Trigonal InBAsBi from first principles

This crystal was derived from GaBAsSb (R3m; itself made from GaAs by substitution) by replacing Ga by In, then replacing Sb by Bi.

Structure relaxed by PBE+D3(BJ) in the program VASP.

Computing times, on virtual CPUs of a shared server
Method | k-points | One run
PBE+D3(BJ) (VASP) | 14×14×14 | 3.2 min on 2 CPUs
r2SCAN+D3(BJ) (VASP) | 14×14×14 | 3.2 min on 8 CPUs
One run is the wall time to compute the 4-atom cell from scratch, at fixed geometry with those k-points, plus any analysis of its bands, orbitals and charges, which differs between methods.

A machine-learned potential finds that this structure, once disturbed, distorts and gains at least 8 meV per atom. The density of states is a broadened average over interpolated bands, and can be 20% or more from the value at the Fermi level itself. The Fermi velocity is from interpolated bands, which at times puts it 10 to 20% too low.

The crystal is trigonal (R3m). Its primitive cell in POSCAR format:
InBAsBi
1.0
3.3535 0 0
-1.6768 -2.9042 0
0 1.9362 -8.9917
B In As Bi
1 1 1 1
Direct
0.494 0.988 0.482
0.0333 0.0666 0.0999
0.1377 0.2753 0.413
0.5851 0.1701 0.7552

Property | PBE+D3(BJ)
Formation energy (eV/atom) | 0.144
Volume per atom (Å³) | 21.89
Density of states at E_F (states/eV per atom) | 0.36
Mean Fermi velocity (10⁵ m/s) | 9.3

It has no band gap in PBE+D3(BJ).

In PBE+D3(BJ) it is unstable against its elements.